Relaxed structures: Bi2Ti4O11

In Bi2Ti4O11, one Bi atom in 4 was replaced by Sn, Sb or Pb. All runs used one cell of 34 atoms, in which the atoms and the lattice relaxed.

Sn substituting for Bi in Bi2Ti4O11 (C2/m), 1 in 4, spin-polarized, relaxed in PBE:
34
Lattice="-0.0017 -7.5713 -0.0025 -7.475 -1.8945 0.0052 -0.4638 -1.8955 -7.5693" pbc="T T T"
O -0.505 -3.671 -7.564
O -5.133 -9.489 -7.209
O -5.274 -5.696 -7.19
Bi -3.093 -9.741 -6.516
Sn -3.323 -5.835 -6.479
Ti -7.073 -9.44 -5.907
Ti -7.096 -5.663 -5.928
O -6.646 -7.544 -5.721
O -6.64 -3.764 -5.707
O -3.744 -3.839 -5.077
O -3.733 -7.425 -5.034
O -1.07 -7.541 -4.878
O -1.122 -3.729 -4.916
O -5.602 -9.435 -4.374
O -5.718 -5.651 -4.278
Ti -5.538 -7.57 -4.017
Ti -5.526 -3.79 -4.045
Ti -2.412 -7.553 -3.559
Ti -2.372 -3.79 -3.515
O -2.255 -1.856 -3.251
O -2.264 -5.652 -3.202
O -6.842 -7.618 -2.665
O -6.797 -3.66 -2.634
O -4.167 -3.719 -2.562
O -4.194 -7.561 -2.541
O -1.206 -3.754 -1.908
O -1.361 -7.547 -1.785
Ti -0.846 -1.859 -1.666
Ti -0.859 -5.667 -1.623
Bi -4.771 -5.861 -1.068
Bi -4.857 -2.08 -1.109
O -2.776 -2.018 -0.354
O -2.739 -5.583 -0.347
O -7.431 -7.539 -0.001

Sb substituting for Bi in Bi2Ti4O11 (C2/m), 1 in 4, relaxed in PBE:
34
Lattice="-0.0043 -7.5744 -0.0067 -7.4784 -1.8978 0.0329 -0.4356 -1.9005 -7.5914" pbc="T T T"
O -7.903 -9.529 -7.56
O -0.439 -3.817 -7.583
O -5.105 -9.473 -7.216
O -5.182 -5.694 -7.19
Sb -3.214 -5.662 -6.744
Bi -3.084 -9.435 -6.41
Ti -7.121 -9.499 -5.873
Ti -7.077 -5.685 -5.911
O -6.665 -7.599 -5.69
O -6.595 -3.803 -5.736
O -3.769 -7.794 -4.98
O -3.729 -3.575 -5.006
O -1.139 -7.68 -4.93
O -1.074 -3.732 -4.904
O -5.775 -9.492 -4.266
O -5.614 -5.702 -4.338
Ti -5.52 -7.584 -4.068
Ti -5.472 -3.775 -4.045
Ti -2.411 -7.585 -3.513
Ti -2.379 -3.803 -3.547
O -2.199 -5.708 -3.281
O -2.245 -1.913 -3.171
O -6.774 -7.605 -2.608
O -4.163 -3.915 -2.557
O -6.782 -3.824 -2.617
O -4.167 -7.547 -2.49
O -1.224 -3.812 -1.878
O -1.304 -7.586 -1.816
Ti -0.809 -5.695 -1.671
Ti -0.81 -1.914 -1.682
Bi -4.864 -5.567 -1.132
Bi -4.846 -1.693 -1.051
O -2.797 -5.499 -0.372
O -2.794 -2.044 -0.362
